Relaxed structures: Ge2N2O

In Ge2N2O, every Ge atom was replaced by Si, Ti, Zr or Hf. Each began in the structure of Ge2N2O, and the atoms and the lattice relaxed within its symmetry.

Ge2N2O (Imm2), relaxed in r2SCAN (VASP):
{"group": "Imm2", "cell": {"a": 3.088, "b": 9.278, "c": 4.893}, "sites": [["Ge", "4d", 0, 0.3246, 0.25], ["N", "4d", 0, 0.2034, 0.9481], ["O", "2b", 0, 0.5, 0.1042]]}

Si2N2O (Imm2), relaxed in PBEsol (VASP):
{"group": "Imm2", "cell": {"a": 2.9, "b": 8.854, "c": 4.713}, "sites": [["N", "4d", 0, 0.2206, 0.9276], ["O", "2b", 0, 0.5, 0.1585], ["Si", "4d", 0, 0.3214, 0.2435]]}

Ti2N2O (I4/mmm), relaxed in PBEsol (VASP):
{"group": "I4/mmm", "cell": {"a": 3.756, "c": 9.888}, "sites": [["N", "4d", 0, 0.5, 0.25], ["O", "2b", 0, 0, 0.5], ["Ti", "4e", 0, 0, 0.3174]]}

Ti2N2O (started in I4/mmm), relaxed in r2SCAN (VASP):
{"group": "Immm", "cell": {"a": 3.773, "b": 3.776, "c": 9.952}, "sites": [["N", "4i", 0, 0, 0.2499], ["O", "2d", 0, 0.5, 0], ["Ti", "4j", 0, 0.5, 0.1821]]}

Hf2N2O (I4/mmm), relaxed in PBEsol (VASP):
{"group": "I4/mmm", "cell": {"a": 3.966, "c": 10.814}, "sites": [["Hf", "4e", 0, 0, 0.321], ["N", "4d", 0, 0.5, 0.25], ["O", "2b", 0, 0, 0.5]]}

Ti2N2O (Imm2), held on the lattice of Ge2N2O, relaxed in PBEsol (VASP) (doubtful):
{"group": "Imm2", "cell": {"a": 3.07, "b": 9.232, "c": 4.878}, "sites": [["N", "4d", 0, 0.1907, 0.9639], ["O", "2b", 0, 0.5, 0.075], ["Ti", "4d", 0, 0.3282, 0.2489]]}

Ti2N2O (Imm2), held on the lattice of Ge2N2O, relaxed in r2SCAN (VASP):
{"group": "Imm2", "cell": {"a": 3.088, "b": 9.278, "c": 4.893}, "sites": [["N", "4d", 0, 0.1909, 0.9636], ["O", "2b", 0, 0.5, 0.0751], ["Ti", "4d", 0, 0.3284, 0.2491]]}
